CaPd2AsP3 (Imm2)

This crystal was built from BaPd2P4 (I4/mmm) by replacing Ba by Ca, then replacing 25% of the P by As in an ordered pattern.

We optimised the atoms and lattice with plane-wave r2SCAN in our DFT code, keeping the symmetry. For comparison we relaxed it with PBEsol (our DFT code) and the machine-learned potential PET-MAD-S 1.6.

Computing times, on virtual CPUs of a shared AMD EPYC server
Method | k-points | One run
r2SCAN (our DFT code) | 8×8×8 | 2.5 min on 1 CPU
PBEsol (our DFT code) | 8×8×8 | 93 s on 1 CPU
revTPSS (VASP) | 8×8×8 | not given
HSE06 (our DFT code) | 8×8×8 | 73 s on 8 CPUs
PET-MAD-S 1.6 | n/a | under 1 s on 1 CPU
PBEsol+DMFT (w2dynamics) | 8×8×8 | not given
One run is the wall time to compute the 7-atom cell from scratch, at fixed geometry with those k-points, plus any analysis of its bands, orbitals and charges, which differs between methods. DMFT's k-points and times are for primitive cells, which can have fewer atoms, and one run covers its bands and all the iterations of its loop.

The formation energy's elemental references include orthorhombic P.

The crystal is orthorhombic (Imm2). Its primitive cell in POSCAR format:
CaPd2AsP3
1.0
-3.6017 3.531 2.7296
3.6017 -3.531 2.7296
3.6017 3.531 -2.7296
As P Pd Ca
1 3 2 1
Direct
0.5 0.2775 0.7775
0.5 0.7165 0.2165
0.2762 0.5061 0.7823
0.7238 0.5061 0.2299
0.7515 0.2356 0.4841
0.2485 0.7327 0.4841
0 0.0255 0.0255

Ca has 2 As at 3.26 and 6 P at 3.06 to 3.16 Å.

Property | Method and value
Formation energy (eV/atom) | r2SCAN gives −0.565, PBEsol gives −0.535, PET-MAD-S 1.6 gives −0.546
Volume per atom (Å³) | r2SCAN gives 19.84, PBEsol gives 19.47, PET-MAD-S 1.6 gives 19.86
Bulk modulus (GPa) | PBEsol gives 99
Shear modulus (GPa) | PBEsol gives 20
Debye temperature from elasticity (K) | PBEsol gives 250

It has no band gap in r2SCAN. It has none in HSE06 either. Dynamical mean-field theory (PBEsol+DMFT in w2dynamics; U = 5.1 eV and J = 0.7 eV on Pd d; a static U of 2 eV on As p and 2 eV on P p) describes the paramagnet at 600 K. Such results depend on U and J, and some true Mott insulators stay metals. The paramagnet is a Fermi liquid. It has a mass enhancement of 1.0 and no large unscreened d moment.

At 0 K, r2SCAN finds no imaginary vibration at the zone centre, though PET-MAD-S 1.6 finds a vibration that is very soft or unstable.